Relaxed structures: PbSi3C3Sn

A uniaxial stress strained PbSi3C3Sn along [11-20]. Positive strain is tensile. Indices refer to the conventional cell of the ordered crystal (P3m1). The atoms and the rest of the lattice relaxed, so that the only stress is the imposed one.

PbSi3C3Sn (P3m1), unstable to distortion according to a learned potential, relaxed in rev-vdW-DF2 (VASP):
{"group": "P3m1", "cell": {"a": 3.177, "c": 28.524}, "sites": [["C", "1a", 0, 0, 0.3587], ["C", "1a", 0, 0, 0.5359], ["C", "1a", 0, 0, 0.8572], ["C", "1c", "2/3", "1/3", 0.2702], ["C", "1c", "2/3", "1/3", 0.4471], ["C", "1c", "2/3", "1/3", 0.9704], ["Pb", "1a", 0, 0, 0.0901], ["Pb", "1c", "2/3", "1/3", 0.6556], ["Si", "1a", 0, 0, 0.2917], ["Si", "1a", 0, 0, 0.4688], ["Si", "1a", 0, 0, 0.9912], ["Si", "1c", "2/3", "1/3", 0.2032], ["Si", "1c", "2/3", "1/3", 0.3803], ["Si", "1c", "2/3", "1/3", 0.5574], ["Sn", "1a", 0, 0, 0.7802], ["Sn", "1c", "2/3", "1/3", 0.8921]]}

PbSi3C3Sn (P3m1), -3% uniaxial strain along [11-20], relaxed in rev-vdW-DF2 (VASP) (doubtful: the cells may differ in a second way, such as a distortion that only some of them made, so their differences needn't come from the stated change):
{"group": "Cm", "cell": {"a": 5.547, "b": 3.081, "c": 28.588, "beta": 95.09}, "sites": [["C", "2a", 0.0151, 0, 0.5355], ["C", "2a", 0.0404, 0, 0.8575], ["C", "2a", 0.2215, 0, 0.2692], ["C", "2a", 0.3022, 0, 0.4465], ["C", "2a", 0.4206, 0, 0.9718], ["C", "2a", 0.4339, 0.5, 0.3578], ["Pb", "2a", 0.1516, 0, 0.0917], ["Pb", "2a", 0.3914, 0, 0.6558], ["Si", "2a", 0.0999, 0, 0.9924], ["Si", "2a", 0.1898, 0, 0.2021], ["Si", "2a", 0.2743, 0, 0.3797], ["Si", "2a", 0.3556, 0, 0.5574], ["Si", "2a", 0.4009, 0.5, 0.2909], ["Si", "2a", 0.4817, 0.5, 0.4685], ["Sn", "2a", 0.0058, 0, 0.7802], ["Sn", "2a", 0.3821, 0, 0.8929]]}

PbSi3C3Sn (P3m1), -1.5% uniaxial strain along [11-20], relaxed in rev-vdW-DF2 (VASP) (doubtful: the cells may differ in a second way, such as a distortion that only some of them made, so their differences needn't come from the stated change):
{"group": "Cm", "cell": {"a": 5.523, "b": 3.129, "c": 28.559, "beta": 95.51}, "sites": [["C", "2a", 0.0811, 0.5, 0.6421], ["C", "2a", 0.1627, 0, 0.1425], ["C", "2a", 0.3675, 0.5, 0.5533], ["C", "2a", 0.4365, 0, 0.0284], ["C", "2a", 0.4558, 0.5, 0.7308], ["C", "2a", 0.4926, 0, 0.4641], ["Pb", "2a", 0.0481, 0, 0.9084], ["Pb", "2a", 0.2601, 0.5, 0.3438], ["Si", "2a", 0.0246, 0.5, 0.5313], ["Si", "2a", 0.0946, 0, 0.0081], ["Si", "2a", 0.113, 0.5, 0.7092], ["Si", "2a", 0.3138, 0.5, 0.4423], ["Si", "2a", 0.4022, 0.5, 0.6202], ["Si", "2a", 0.4885, 0.5, 0.7981], ["Sn", "2a", 0.2008, 0, 0.2199], ["Sn", "2a", 0.4747, 0, 0.1076]]}

PbSi3C3Sn (P3m1), +1.5% uniaxial strain along [11-20], relaxed in rev-vdW-DF2 (VASP) (doubtful: the cells may differ in a second way, such as a distortion that only some of them made, so their differences needn't come from the stated change):
{"group": "Cm", "cell": {"a": 5.469, "b": 3.224, "c": 28.375, "beta": 90.23}, "sites": [["C", "2a", 0.0548, 0, 0.4636], ["C", "2a", 0.0577, 0, 0.6415], ["C", "2a", 0.2359, 0, 0.0295], ["C", "2a", 0.3925, 0, 0.5527], ["C", "2a", 0.3962, 0, 0.7303], ["C", "2a", 0.4037, 0.5, 0.1429], ["Pb", "2a", 0.3898, 0, 0.3432], ["Pb", "2a", 0.392, 0.5, 0.9092], ["Si", "2a", 0.0572, 0, 0.531], ["Si", "2a", 0.0612, 0, 0.7089], ["Si", "2a", 0.3893, 0, 0.442], ["Si", "2a", 0.3921, 0, 0.6199], ["Si", "2a", 0.3978, 0, 0.7978], ["Si", "2a", 0.4002, 0.5, 0.0089], ["Sn", "2a", 0.2404, 0, 0.1084], ["Sn", "2a", 0.4059, 0.5, 0.2203]]}

PbSi3C3Sn (P3m1), +3% uniaxial strain along [11-20], relaxed in rev-vdW-DF2 (VASP) (doubtful: the cells may differ in a second way, such as a distortion that only some of them made, so their differences needn't come from the stated change):
{"group": "Cm", "cell": {"a": 5.446, "b": 3.272, "c": 28.357, "beta": 90.1}, "sites": [["C", "2a", 0.0552, 0, 0.4634], ["C", "2a", 0.0559, 0, 0.6413], ["C", "2a", 0.237, 0, 0.0298], ["C", "2a", 0.3945, 0, 0.5525], ["C", "2a", 0.3962, 0, 0.7301], ["C", "2a", 0.4009, 0.5, 0.1428], ["Pb", "2a", 0.3871, 0.5, 0.9097], ["Pb", "2a", 0.3971, 0, 0.343], ["Si", "2a", 0.0582, 0, 0.5309], ["Si", "2a", 0.0602, 0, 0.7087], ["Si", "2a", 0.3914, 0, 0.4419], ["Si", "2a", 0.3919, 0, 0.6198], ["Si", "2a", 0.3976, 0, 0.7977], ["Si", "2a", 0.4, 0.5, 0.0093], ["Sn", "2a", 0.2413, 0, 0.1088], ["Sn", "2a", 0.4021, 0.5, 0.2202]]}

PbSi3C3Sn (P3m1), +3% uniaxial strain along [11-20], other dimensions held, relaxed in rev-vdW-DF2 (VASP) (doubtful: the cells may differ in a second way, such as a distortion that only some of them made, so their differences needn't come from the stated change):
{"group": "Cm", "cell": {"a": 5.502, "b": 3.272, "c": 28.521, "beta": 90.0}, "sites": [["C", "2a", 0.0531, 0, 0.3589], ["C", "2a", 0.0537, 0, 0.5359], ["C", "2a", 0.2423, 0, 0.97], ["C", "2a", 0.3906, 0, 0.4473], ["C", "2a", 0.3909, 0, 0.2706], ["C", "2a", 0.4061, 0.5, 0.8579], ["Pb", "2a", 0.3929, 0, 0.6557], ["Pb", "2a", 0.3994, 0.5, 0.0895], ["Si", "2a", 0.0554, 0, 0.4688], ["Si", "2a", 0.0559, 0, 0.2919], ["Si", "2a", 0.3884, 0, 0.3803], ["Si", "2a", 0.389, 0, 0.5573], ["Si", "2a", 0.3908, 0, 0.2034], ["Si", "2a", 0.4066, 0.5, 0.9903], ["Sn", "2a", 0.2448, 0, 0.8913], ["Sn", "2a", 0.4068, 0.5, 0.7809]]}
